Relaxed structures: AuCu3Zn4

In AuCu3Zn4, one Zn atom in 16 was replaced by In or Sn. All runs used one cell of 32 atoms, in which the atoms and the lattice relaxed.

AuCu3Zn4 (P4/mmm), relaxed in r2SCAN:
{"group": "P4/mmm", "cell": {"a": 3.892, "c": 7.017}, "sites": [["Au", "1d", 0.5, 0.5, 0.5], ["Cu", "1a", 0, 0, 0], ["Cu", "1b", 0, 0, 0.5], ["Cu", "1c", 0.5, 0.5, 0], ["Zn", "4i", 0, 0.5, 0.2359]]}

AuCu3Zn4 (P4/mmm), relaxed in PBEsol:
{"group": "P4/mmm", "cell": {"a": 3.868, "c": 7.006}, "sites": [["Au", "1d", 0.5, 0.5, 0.5], ["Cu", "1a", 0, 0, 0], ["Cu", "1b", 0, 0, 0.5], ["Cu", "1c", 0.5, 0.5, 0], ["Zn", "4i", 0, 0.5, 0.2364]]}

AuCu3Zn4 (P4/mmm), relaxed in HISS:
{"group": "P4/mmm", "cell": {"a": 3.967, "c": 6.945}, "sites": [["Au", "1d", 0.5, 0.5, 0.5], ["Cu", "1a", 0, 0, 0], ["Cu", "1b", 0, 0, 0.5], ["Cu", "1c", 0.5, 0.5, 0], ["Zn", "4i", 0, 0.5, 0.2374]]}

AuCu3Zn4 (P4/mmm), relaxed in HSE06:
{"group": "P4/mmm", "cell": {"a": 3.971, "c": 7.003}, "sites": [["Au", "1d", 0.5, 0.5, 0.5], ["Cu", "1a", 0, 0, 0], ["Cu", "1b", 0, 0, 0.5], ["Cu", "1c", 0.5, 0.5, 0], ["Zn", "4i", 0, 0.5, 0.2376]]}

In substituting for Zn in AuCu3Zn4 (P4/mmm), 1 in 16, relaxed in r2SCAN:
32
Lattice="0 7.9183 0 -7.9457 0 0 3.9729 3.9592 6.8919" pbc="T T T"
Zn -3.973 1.98 1.638
In 0 1.98 1.613
Zn -5.91 3.986 1.617
Zn -2.036 3.986 1.617
Zn -3.973 5.939 1.598
Zn -5.91 7.891 1.617
Zn -2.036 7.891 1.617
Zn 0 5.939 1.656
Au -5.935 5.939 3.445
Au -2.011 5.939 3.445
Cu -3.973 3.981 3.46
Cu 0 3.998 3.507
Cu -3.973 7.896 3.46
Cu 0 7.879 3.507
Au -5.902 9.898 3.494
Au -2.044 9.898 3.494
Zn 0 5.939 5.222
Zn -1.989 3.964 5.27
Zn 1.989 3.964 5.27
Zn -3.973 5.939 5.3
Zn -1.989 7.914 5.27
Zn 1.989 7.914 5.27
Zn -3.973 9.898 5.268
Zn 0 9.898 5.268
Cu -1.893 5.939 6.847
Cu 1.893 5.939 6.847
Cu 0 3.966 6.865
Cu 0 7.912 6.865
Cu -3.973 7.999 6.862
Cu -1.991 9.898 6.883
Cu 1.991 9.898 6.883
Cu -3.973 11.796 6.862

In substituting for Zn in AuCu3Zn4 (P4/mmm), 1 in 16, relaxed in PBEsol:
32
Lattice="0 7.8294 0 -7.8505 0 0 3.9253 3.9147 6.956" pbc="T T T"
In 0 1.957 1.625
Zn -5.837 3.944 1.638
Zn -2.014 3.944 1.638
Zn -3.925 5.872 1.624
Zn -5.837 7.8 1.638
Zn -2.014 7.8 1.638
Zn -3.925 1.957 1.658
Zn 0 5.872 1.675
Cu -3.925 3.935 3.493
Cu 0 3.948 3.533
Au -5.866 5.872 3.48
Au -1.984 5.872 3.48
Cu -3.925 7.81 3.493
Cu 0 7.796 3.533
Au -5.836 9.787 3.522
Au -2.015 9.787 3.522
Zn -1.965 3.919 5.314
Zn 1.965 3.919 5.314
Zn -3.925 5.872 5.346
Zn 0 5.872 5.269
Zn -1.965 7.825 5.314
Zn 1.965 7.825 5.314
Zn -3.925 9.787 5.311
Zn 0 9.787 5.308
Cu 0 3.916 6.932
Cu -1.869 5.872 6.914
Cu 1.869 5.872 6.914
Cu 0 7.828 6.932
Cu -3.925 7.912 6.928
Cu -1.962 9.787 6.947
Cu 1.962 9.787 6.947
Cu -3.925 11.661 6.928

In substituting for Zn in AuCu3Zn4 (P4/mmm), 1 in 16, relaxed in HISS (doubtful: it relaxed to a cell whose proportions differ from the given one's by over 8%):
32
Lattice="0 8.352 0 -8.3807 0 0 4.1904 4.176 6.3551" pbc="T T T"
Zn -4.19 2.088 1.502
In 0 2.088 1.508
Zn -6.25 4.184 1.495
Zn -2.13 4.184 1.495
Zn -4.19 6.264 1.473
Zn 0 6.264 1.518
Zn -6.25 8.344 1.495
Zn -2.13 8.344 1.495
Cu -4.19 4.187 3.202
Cu 0 4.225 3.226
Au -6.266 6.264 3.172
Au -2.115 6.264 3.172
Cu -4.19 8.341 3.202
Cu 0 8.303 3.226
Au -6.217 10.44 3.229
Au -2.164 10.44 3.229
Zn 0 6.264 4.815
Zn -2.096 4.178 4.859
Zn 2.096 4.178 4.859
Zn -4.19 6.264 4.853
Zn -2.096 8.35 4.859
Zn 2.096 8.35 4.859
Zn -4.19 10.44 4.88
Zn 0 10.44 4.862
Cu 0 4.192 6.324
Cu -2.018 6.264 6.303
Cu 2.018 6.264 6.303
Cu 0 8.336 6.324
Cu -4.19 8.409 6.327
Cu -4.19 12.471 6.327
Cu -2.103 10.44 6.353
Cu 2.103 10.44 6.353

In substituting for Zn in AuCu3Zn4 (P4/mmm), 1 in 16, relaxed in HSE06 (doubtful: it relaxed to a cell whose proportions differ from the given one's by over 8%):
32
Lattice="0 8.3686 0 -8.3992 0 0 4.1996 4.1843 6.4012" pbc="T T T"
Zn -4.2 2.092 1.518
In 0 2.092 1.519
Zn -6.262 4.194 1.507
Zn -2.138 4.194 1.507
Zn -4.2 6.276 1.479
Zn 0 6.276 1.535
Zn -6.262 8.359 1.507
Zn -2.138 8.359 1.507
Cu -4.2 4.198 3.226
Au -6.277 6.276 3.194
Au -2.122 6.276 3.194
Cu -4.2 8.355 3.226
Cu 0 4.232 3.253
Cu 0 8.321 3.253
Au -6.23 10.461 3.254
Au -2.169 10.461 3.254
Zn 0 6.276 4.843
Zn -2.102 4.188 4.892
Zn 2.102 4.188 4.892
Zn -4.2 6.276 4.89
Zn -2.102 8.365 4.892
Zn 2.102 8.365 4.892
Zn -4.2 10.461 4.912
Zn 0 10.461 4.899
Cu -2.017 6.276 6.349
Cu 2.017 6.276 6.349
Cu 0 4.204 6.367
Cu 0 8.349 6.367
Cu -4.2 8.43 6.373
Cu -2.111 10.461 6.398
Cu 2.111 10.461 6.398
Cu -4.2 12.492 6.373

Sn substituting for Zn in AuCu3Zn4 (P4/mmm), 1 in 16, relaxed in r2SCAN:
32
Lattice="0 8.0121 0 -8.037 0 0 4.0185 4.0061 6.7561" pbc="T T T"
Zn -4.019 6.009 1.544
Zn -4.018 2.003 1.601
Sn 0 2.003 1.596
Zn -5.961 4.033 1.579
Zn -2.076 4.033 1.579
Zn 0 6.009 1.613
Zn -5.961 7.985 1.579
Zn -2.076 7.985 1.579
Cu -4.019 4.026 3.38
Au -6.011 6.009 3.36
Au -2.026 6.009 3.36
Cu -4.019 7.992 3.38
Au -5.96 10.015 3.45
Au -2.077 10.015 3.45
Cu 0 4.043 3.458
Cu 0 7.975 3.458
Zn -4.019 6.009 5.149
Zn 0 6.009 5.118
Zn -2.016 4.016 5.17
Zn 2.016 4.016 5.17
Zn -2.016 8.002 5.17
Zn 2.016 8.002 5.17
Zn -4.019 10.015 5.188
Zn 0 10.015 5.205
Cu 0 4.032 6.721
Cu -1.927 6.009 6.705
Cu 1.927 6.009 6.705
Cu 0 7.987 6.721
Cu -4.019 8.072 6.728
Cu -4.019 11.959 6.728
Cu -2.028 10.015 6.753
Cu 2.028 10.015 6.753

Sn substituting for Zn in AuCu3Zn4 (P4/mmm), 1 in 16, relaxed in PBEsol:
32
Lattice="0 7.8666 0 -7.9011 0 0 3.9505 3.9333 6.8999" pbc="T T T"
Zn -3.951 1.967 1.64
Sn 0 1.967 1.627
Zn -5.86 3.963 1.622
Zn -2.041 3.963 1.622
Zn -3.951 5.9 1.597
Zn -5.86 7.837 1.622
Zn -2.041 7.837 1.622
Zn 0 5.9 1.654
Au -5.912 5.9 3.438
Au -1.989 5.9 3.438
Cu -3.951 3.954 3.451
Cu 0 3.967 3.522
Cu -3.951 7.846 3.451
Cu 0 7.833 3.522
Au -5.862 9.833 3.513
Au -2.039 9.833 3.513
Zn 0 5.9 5.228
Zn -1.98 3.942 5.273
Zn 1.98 3.942 5.273
Zn -3.951 5.9 5.262
Zn -1.98 7.858 5.273
Zn 1.98 7.858 5.273
Zn -3.951 9.833 5.286
Zn 0 9.833 5.291
Cu 0 3.947 6.871
Cu -1.894 5.9 6.853
Cu 1.894 5.9 6.853
Cu -3.951 7.93 6.873
Cu 0 7.853 6.871
Cu -1.987 9.833 6.896
Cu 1.987 9.833 6.896
Cu -3.951 11.737 6.873

Sn substituting for Zn in AuCu3Zn4 (P4/mmm), 1 in 16, relaxed in HISS (doubtful: it relaxed to a cell whose proportions differ from the given one's by over 8%):
32
Lattice="0 8.3772 0 -8.4165 0 0 4.2083 4.1886 6.324" pbc="T T T"
Cu -6.324 6.283 0.001
Cu -2.093 6.283 0.001
Zn -4.208 2.094 1.494
Sn 0 2.094 1.515
Zn -6.255 4.201 1.488
Zn -2.162 4.201 1.488
Zn -4.208 6.283 1.467
Zn 0 6.283 1.504
Zn -6.255 8.365 1.488
Zn -2.162 8.365 1.488
Au -6.307 6.283 3.148
Au -2.11 6.283 3.148
Cu -4.208 4.187 3.193
Cu 0 4.231 3.214
Cu 0 8.335 3.214
Cu -4.208 8.378 3.193
Au -6.237 10.472 3.226
Au -2.18 10.472 3.226
Zn -2.108 4.195 4.833
Zn 2.108 4.195 4.833
Zn -4.208 6.283 4.788
Zn 0 6.283 4.785
Zn -2.108 8.371 4.833
Zn 2.108 8.371 4.833
Zn -4.208 10.472 4.873
Zn 0 10.472 4.857
Cu 0 4.215 6.281
Cu -2.033 6.283 6.268
Cu 2.033 6.283 6.268
Cu -4.208 8.416 6.302
Cu 0 8.351 6.281
Cu -4.208 12.527 6.302

Sn substituting for Zn in AuCu3Zn4 (P4/mmm), 1 in 16, relaxed in HSE06 (doubtful: it relaxed to a cell whose proportions differ from the given one's by over 8%):
32
Lattice="0 8.4083 0 -8.4433 0 0 4.2216 4.2042 6.3504" pbc="T T T"
Cu -6.344 6.306 0.001
Cu -2.1 6.306 0.001
Zn -4.222 2.102 1.501
Sn 0 2.102 1.523
Zn -6.27 4.217 1.495
Zn -2.173 4.217 1.495
Zn -4.222 6.306 1.472
Zn 0 6.306 1.512
Zn -6.27 8.396 1.495
Zn -2.173 8.396 1.495
Cu -4.222 4.202 3.209
Cu 0 4.248 3.229
Au -6.324 6.306 3.16
Au -2.12 6.306 3.16
Cu -4.222 8.41 3.209
Cu 0 8.364 3.229
Au -6.25 10.51 3.242
Au -2.193 10.51 3.242
Zn -4.222 6.306 4.809
Zn 0 6.306 4.799
Zn -2.116 4.211 4.852
Zn 2.116 4.211 4.852
Zn -2.116 8.401 4.852
Zn 2.116 8.401 4.852
Zn -4.222 10.51 4.898
Zn 0 10.51 4.873
Cu 0 4.229 6.302
Cu -2.032 6.306 6.294
Cu 2.032 6.306 6.294
Cu -4.222 8.449 6.329
Cu 0 8.383 6.302
Cu -4.222 12.572 6.329
